Relaxed structures: HfZrTi2Se8

Biaxial strain was applied to HfZrTi2Se8 in the (010) plane. Positive strain is tensile. Indices refer to the conventional cell of the ordered crystal (C222). On the tetragonal axes of the simpler crystal in which Hf and Zr aren't told apart, (010) is of the type {001}. The atoms and the rest of the lattice relaxed, so that the only stress is the imposed one.

HfZrTi2Se8 (C222), unstable to distortion according to a learned potential, relaxed in PBEsol (GPAW):
{"group": "C222", "cell": {"a": 7.309, "b": 10.459, "c": 7.313}, "sites": [["Hf", "2a", 0, 0, 0], ["Se", "4g", 0, 0.2508, 0], ["Se", "4h", 0, 0.2476, 0.5], ["Se", "8l", 0.2496, 0.0083, 0.751], ["Ti", "4k", 0.25, 0.25, 0.7496], ["Zr", "2c", 0, 0.5, 0.5]]}

HfZrTi2Se8 (C222), -0.75% biaxial strain in the (010) plane, relaxed in r2SCAN (VASP):
{"group": "C222", "cell": {"a": 7.316, "b": 11.1, "c": 7.319}, "sites": [["Hf", "2a", 0, 0, 0], ["Se", "4g", 0, 0.2374, 0], ["Se", "4h", 0, 0.2604, 0.5], ["Se", "8l", 0.2492, 0.0219, 0.7517], ["Ti", "4k", 0.25, 0.25, 0.7501], ["Zr", "2c", 0, 0.5, 0.5]]}

HfZrTi2Se8 (C222), -0.75% biaxial strain in the (010) plane, relaxed in PBEsol (GPAW):
{"group": "C222", "cell": {"a": 7.254, "b": 10.499, "c": 7.259}, "sites": [["Hf", "2a", 0, 0, 0], ["Se", "4g", 0, 0.2503, 0], ["Se", "4h", 0, 0.248, 0.5], ["Se", "8l", 0.2497, 0.0087, 0.7509], ["Ti", "4k", 0.25, 0.25, 0.7495], ["Zr", "2c", 0, 0.5, 0.5]]}

HfZrTi2Se8 (C222), -1.5% biaxial strain in the (010) plane, relaxed in r2SCAN (VASP):
{"group": "C222", "cell": {"a": 7.261, "b": 11.198, "c": 7.263}, "sites": [["Hf", "2a", 0, 0, 0], ["Se", "4g", 0, 0.2359, 0], ["Se", "4h", 0, 0.2618, 0.5], ["Se", "8l", 0.2492, 0.0237, 0.7516], ["Ti", "4k", 0.25, 0.25, 0.75], ["Zr", "2c", 0, 0.5, 0.5]]}

HfZrTi2Se8 (C222), -1.5% biaxial strain in the (010) plane, relaxed in PBEsol (GPAW):
{"group": "C222", "cell": {"a": 7.199, "b": 10.541, "c": 7.204}, "sites": [["Hf", "2a", 0, 0, 0], ["Se", "4g", 0, 0.2498, 0], ["Se", "4h", 0, 0.2485, 0.5], ["Se", "8l", 0.2497, 0.0092, 0.7509], ["Ti", "4k", 0.25, 0.25, 0.7495], ["Zr", "2c", 0, 0.5, 0.5]]}

HfZrTi2Se8 (C222), -2.25% biaxial strain in the (010) plane, relaxed in r2SCAN (VASP):
{"group": "C222", "cell": {"a": 7.206, "b": 11.345, "c": 7.208}, "sites": [["Hf", "2a", 0, 0, 0], ["Se", "4g", 0, 0.2335, 0], ["Se", "4h", 0, 0.2642, 0.5], ["Se", "8l", 0.2493, 0.0265, 0.7516], ["Ti", "4k", 0.25, 0.25, 0.75], ["Zr", "2c", 0, 0.5, 0.5]]}

HfZrTi2Se8 (C222), -2.25% biaxial strain in the (010) plane, relaxed in PBEsol (GPAW):
{"group": "C222", "cell": {"a": 7.145, "b": 10.589, "c": 7.149}, "sites": [["Hf", "2a", 0, 0, 0], ["Se", "4g", 0, 0.2492, 0], ["Se", "4h", 0, 0.249, 0.5], ["Se", "8l", 0.2498, 0.0099, 0.7509], ["Ti", "4k", 0.25, 0.25, 0.7495], ["Zr", "2c", 0, 0.5, 0.5]]}

HfZrTi2Se8 (C222), -2.25% biaxial strain in the (010) plane, other dimensions held, relaxed in r2SCAN (VASP):
{"group": "C222", "cell": {"a": 7.206, "b": 11.021, "c": 7.208}, "sites": [["Hf", "2a", 0, 0, 0], ["Se", "4g", 0, 0.2396, 0], ["Se", "4h", 0, 0.258, 0.5], ["Se", "8l", 0.2493, 0.02, 0.7516], ["Ti", "4k", 0.25, 0.25, 0.7499], ["Zr", "2c", 0, 0.5, 0.5]]}

HfZrTi2Se8 (C222), -2.25% biaxial strain in the (010) plane, other dimensions held, relaxed in PBEsol (GPAW):
{"group": "C222", "cell": {"a": 7.145, "b": 10.459, "c": 7.149}, "sites": [["Hf", "2a", 0, 0, 0], ["Se", "4g", 0, 0.2517, 0], ["Se", "4h", 0, 0.2465, 0.5], ["Se", "8l", 0.2497, 0.0072, 0.7508], ["Ti", "4k", 0.25, 0.25, 0.7495], ["Zr", "2c", 0, 0.5, 0.5]]}
